Relaxed structures: CdHg2ZnTe4

One point defect at a time was put into CdHg2ZnTe4: Hg-on-Zn antisite; Te vacancy (next to 4 Hg); Hg-on-Te antisite (next to 3 Cd and 1 Hg). The perfect cell has 32 atoms. Its lattice was held, and the atoms relaxed.

A neutral Hg-on-Zn antisite in CdHg2ZnTe4 (R3m), 32-atom cell, relaxed in r2SCAN (VASP):
{"group": "R3m", "cell": {"a": 9.133, "c": 44.795}, "sites": [["Cd", "3a", 0, 0, 0.2527], ["Cd", "9b", 0.0014, 0.5007, 0.2518], ["Hg", "3a", 0, 0, 0.5001], ["Hg", "3a", 0, 0, 0.7478], ["Hg", "3a", 0, 0, 0.9992], ["Hg", "9b", 0.0006, 0.5003, 0.5004], ["Hg", "9b", 0.1685, 0.3371, 0.0819], ["Te", "3a", 0, 0, 0.0622], ["Te", "3a", 0, 0, 0.3161], ["Te", "3a", 0, 0, 0.5629], ["Te", "3a", 0, 0, 0.8109], ["Te", "9b", 0.0003, 0.5001, 0.0587], ["Te", "9b", 0.0149, 0.5075, 0.3149], ["Te", "9b", 0.1668, 0.3336, 0.897], ["Te", "9b", 0.1669, 0.3338, 0.1449], ["Zn", "9b", 0.0005, 0.5003, 0.9997]]}

A neutral Hg-on-Zn antisite in CdHg2ZnTe4 (R3m), 32-atom cell, relaxed in PBEsol (Quantum ESPRESSO):
{"group": "R3m", "cell": {"a": 9.065, "c": 44.43}, "sites": [["Cd", "3a", 0, 0, 0.7471], ["Cd", "9b", 0.1673, 0.3346, 0.0814], ["Hg", "3a", 0, 0, 0.0011], ["Hg", "3a", 0, 0, 0.2522], ["Hg", "3a", 0, 0, 0.4998], ["Hg", "9b", 0.0035, 0.5018, 0.2515], ["Hg", "9b", 0.1669, 0.3339, 0.8329], ["Te", "3a", 0, 0, 0.189], ["Te", "3a", 0, 0, 0.437], ["Te", "3a", 0, 0, 0.6838], ["Te", "3a", 0, 0, 0.938], ["Te", "9b", 0.0003, 0.5002, 0.1885], ["Te", "9b", 0.0004, 0.5002, 0.4363], ["Te", "9b", 0.1668, 0.3336, 0.2746], ["Te", "9b", 0.174, 0.3481, 0.0184], ["Zn", "9b", 0.167, 0.334, 0.3338]]}

A neutral Te vacancy (next to 4 Hg) in CdHg2ZnTe4 (R3m), 32-atom cell, relaxed in r2SCAN (VASP):
31
Lattice="-4.5664 7.9093 0 -4.5664 -7.9093 0 4.5664 -2.6364 14.9316" pbc="T T T"
Zn -6.829 -3.894 0.03
Zn -2.368 -3.936 0.027
Zn -4.566 -0.041 0.025
Zn -0.022 0.009 0.036
Te -6.847 1.302 0.746
Te -2.291 1.362 0.747
Te -4.62 5.274 0.745
Te -4.585 -2.623 0.952
Cd -0.128 -2.685 3.587
Cd -6.758 1.248 3.588
Cd -2.28 1.447 3.589
Cd -4.576 -2.633 3.892
Te -4.479 -5.347 4.669
Te -6.977 -1.361 4.667
Te -2.275 -1.191 4.67
Te -4.577 2.64 4.711
Hg -1.13 -1.251 7.382
Hg 1.637 -0.344 7.379
Hg -0.531 1.598 7.383
Hg -0.009 -5.271 7.764
Te -2.242 -3.622 8.301
Te -4.888 -0.12 8.301
Te -2.03 3.747 8.299
Hg -0.504 -8.024 11.081
Hg -2.152 -3.467 11.081
Hg -1.941 3.594 11.08
Hg -0.015 0.006 12.1
Te -2.33 -6.297 12.295
Te 0.256 -2.745 12.294
Te -4.578 -2.631 12.281
Te -2.531 1.151 12.294

A neutral Te vacancy (next to 4 Hg) in CdHg2ZnTe4 (R3m), 32-atom cell, relaxed in PBEsol (Quantum ESPRESSO):
31
Lattice="-4.5327 7.8509 0 -4.5327 -7.8509 0 4.5327 -2.617 14.8099" pbc="T T T"
Zn -6.774 -3.873 0.038
Zn -2.34 -3.91 0.037
Zn -4.525 -0.052 0.037
Zn -0.014 0.005 0.024
Te -6.791 1.29 0.74
Te -2.27 1.344 0.741
Te -4.578 5.233 0.741
Te -4.546 -2.612 0.963
Cd -0.14 -2.648 3.561
Cd -6.717 1.224 3.56
Cd -2.248 1.441 3.56
Cd -4.546 -2.612 3.873
Te -4.437 -5.307 4.652
Te -6.934 -1.357 4.652
Te -2.266 -1.17 4.655
Te -4.545 2.623 4.653
Hg -1.128 -1.225 7.346
Hg 1.613 -0.348 7.344
Hg -0.52 1.588 7.344
Hg -0.012 -5.227 7.627
Te -2.244 -3.602 8.21
Te -4.837 -0.122 8.211
Te -2.02 3.743 8.21
Hg -0.376 -7.933 10.986
Hg -2.174 -3.563 10.986
Hg -2.02 3.661 10.985
Hg -0.014 0.004 11.989
Te -2.282 -6.277 12.194
Te 0.214 -2.741 12.193
Te -4.545 -2.611 12.173
Te -2.505 1.183 12.193

A neutral Hg-on-Te antisite (next to 3 Cd and 1 Hg) in CdHg2ZnTe4 (R3m), 32-atom cell, relaxed in r2SCAN (VASP):
32
Lattice="-4.5664 7.9093 0 -4.5664 -7.9093 0 4.5664 -2.6364 14.9316" pbc="T T T"
Zn -9.092 0.025 0.022
Zn -4.547 0.019 0.044
Zn -6.824 3.964 0.044
Te -2.253 1.387 0.725
Te -4.493 5.267 0.725
Te -6.826 1.333 0.787
Te -4.501 -2.597 0.921
Cd -2.333 1.8 3.502
Cd -4.176 4.991 3.502
Cd -6.926 1.276 3.597
Hg -1.797 -1.036 3.719
Cd -4.819 -2.781 3.768
Te -4.584 -5.381 4.83
Te -6.953 -1.277 4.83
Te -4.674 2.576 4.795
Hg -3.387 -1.954 6.113
Hg -2.339 -8.912 8.047
Hg -4.322 -5.476 8.047
Hg -0.025 -5.286 7.95
Te -2.184 4.014 8.425
Te -2.255 -3.717 8.472
Te -0.361 -0.207 8.452
Te -4.348 -0.092 8.472
Hg -2.272 3.963 11.2
Hg -2.258 -3.908 11.3
Hg -4.515 0.001 11.3
Hg -0.04 -0.021 11.257
Te -2.271 -6.583 12.232
Te -4.569 -2.637 12.33
Te 0.042 -2.644 12.35
Te -2.27 1.361 12.35
Zn -2.183 -6.532 14.856

A neutral Hg-on-Te antisite (next to 3 Cd and 1 Hg) in CdHg2ZnTe4 (R3m), 32-atom cell, relaxed in PBEsol (Quantum ESPRESSO):
32
Lattice="-4.5327 7.8509 0 -4.5327 -7.8509 0 4.5327 -2.617 14.8099" pbc="T T T"
Zn -9.012 0.032 0.02
Zn -2.251 -3.909 0.065
Zn -4.512 0.008 0.065
Te -2.229 1.367 0.716
Te -4.464 5.239 0.716
Te -6.771 1.326 0.793
Te -4.469 -2.579 0.947
Cd -2.275 1.74 3.477
Cd -4.164 5.013 3.477
Cd -6.869 1.269 3.58
Cd -4.709 -2.717 3.784
Hg -1.863 -1.074 3.783
Te -4.616 2.57 4.725
Te -4.532 -5.328 4.816
Te -6.881 -1.258 4.816
Hg -3.389 -1.955 6.171
Hg -0.013 -5.24 7.717
Hg 2.178 -1.035 7.892
Hg 0.192 2.405 7.892
Te -2.248 -3.709 8.37
Te -0.395 -0.227 8.401
Te -4.338 -0.09 8.37
Te -2.181 3.976 8.364
Hg 2.246 -3.936 11.131
Hg -2.24 -3.854 11.19
Hg -4.459 -0.01 11.19
Hg 0.019 0.012 11.168
Te -2.216 -6.512 12.136
Te -4.547 -2.624 12.214
Te 0.037 -2.604 12.256
Te -2.238 1.336 12.256
Zn -2.171 -6.486 14.76
